Relaxed structures: GeSiO4

In GeSiO4, one Si atom in 4 was replaced by Ag, In or Bi. All runs used one cell of 24 atoms, in which the atoms and the lattice relaxed.

GeSiO4 (Cmmm), relaxed in PBE+D3 (VASP):
{"group": "Cmmm", "cell": {"a": 6.118, "b": 6.183, "c": 2.806}, "sites": [["Ge", "2a", 0, 0, 0], ["O", "4h", 0.2045, 0, 0.5], ["O", "4i", 0, 0.3153, 0], ["Si", "2c", 0, 0.5, 0.5]]}

Ag substituting for Si in GeSiO4 (Cmmm), 1 in 4, spin-polarized, relaxed in PBEsol (GPAW):
{"group": "Immm", "cell": {"a": 6.199, "b": 6.205, "c": 11.435}, "sites": [["Ag", "2d", 0, 0.5, 0], ["Ge", "4i", 0, 0, 0.1284], ["Ge", "4i", 0, 0, 0.3738], ["O", "4g", 0, 0.1831, 0], ["O", "4h", 0, 0.1983, 0.5], ["O", "8l", 0, 0.2022, 0.2504], ["O", "8m", 0.184, 0.5, 0.3773], ["O", "8m", 0.195, 0.5, 0.1427], ["Si", "2b", 0, 0.5, 0.5], ["Si", "4j", 0, 0.5, 0.2562]]}

Ag substituting for Si in GeSiO4 (Cmmm), 1 in 4, spin-polarized, relaxed in PBE+D3 (VASP):
{"group": "Immm", "cell": {"a": 6.248, "b": 6.254, "c": 11.492}, "sites": [["Ag", "2d", 0, 0.5, 0], ["Ge", "4i", 0, 0, 0.1285], ["Ge", "4i", 0, 0, 0.3736], ["O", "4g", 0, 0.1831, 0], ["O", "4h", 0, 0.1989, 0.5], ["O", "8l", 0, 0.2032, 0.2505], ["O", "8m", 0.1823, 0.5, 0.3776], ["O", "8m", 0.194, 0.5, 0.1442], ["Si", "2b", 0, 0.5, 0.5], ["Si", "4j", 0, 0.5, 0.2567]]}

In substituting for Si in GeSiO4 (Cmmm), 1 in 4, relaxed in PBE+D3 (VASP):
{"group": "Immm", "cell": {"a": 6.266, "b": 6.351, "c": 11.512}, "sites": [["Ge", "4i", 0, 0, 0.125], ["Ge", "4i", 0, 0, 0.3709], ["In", "2d", 0, 0.5, 0], ["O", "4g", 0, 0.183, 0], ["O", "4h", 0, 0.1962, 0.5], ["O", "8l", 0, 0.2042, 0.2482], ["O", "8m", 0.181, 0.5, 0.3787], ["O", "8m", 0.1983, 0.5, 0.1493], ["Si", "2b", 0, 0.5, 0.5], ["Si", "4j", 0, 0.5, 0.2573]]}

Bi substituting for Si in GeSiO4 (Cmmm), 1 in 4, relaxed in PBEsol (GPAW):
{"group": "Immm", "cell": {"a": 6.26, "b": 6.364, "c": 11.559}, "sites": [["Bi", "2d", 0, 0.5, 0], ["Ge", "4i", 0, 0, 0.1296], ["Ge", "4i", 0, 0, 0.3704], ["O", "4g", 0, 0.175, 0], ["O", "4h", 0, 0.1932, 0.5], ["O", "8l", 0, 0.2022, 0.249], ["O", "8m", 0.1822, 0.5, 0.3795], ["O", "8m", 0.1998, 0.5, 0.1513], ["Si", "2b", 0, 0.5, 0.5], ["Si", "4j", 0, 0.5, 0.2599]]}

Bi substituting for Si in GeSiO4 (Cmmm), 1 in 4, relaxed in PBE+D3 (VASP):
{"group": "Immm", "cell": {"a": 6.315, "b": 6.427, "c": 11.608}, "sites": [["Bi", "2d", 0, 0.5, 0], ["Ge", "4i", 0, 0, 0.1298], ["Ge", "4i", 0, 0, 0.3702], ["O", "4g", 0, 0.1745, 0], ["O", "4h", 0, 0.1934, 0.5], ["O", "8l", 0, 0.2027, 0.2492], ["O", "8m", 0.1802, 0.5, 0.3798], ["O", "8m", 0.1986, 0.5, 0.1526], ["Si", "2b", 0, 0.5, 0.5], ["Si", "4j", 0, 0.5, 0.2605]]}
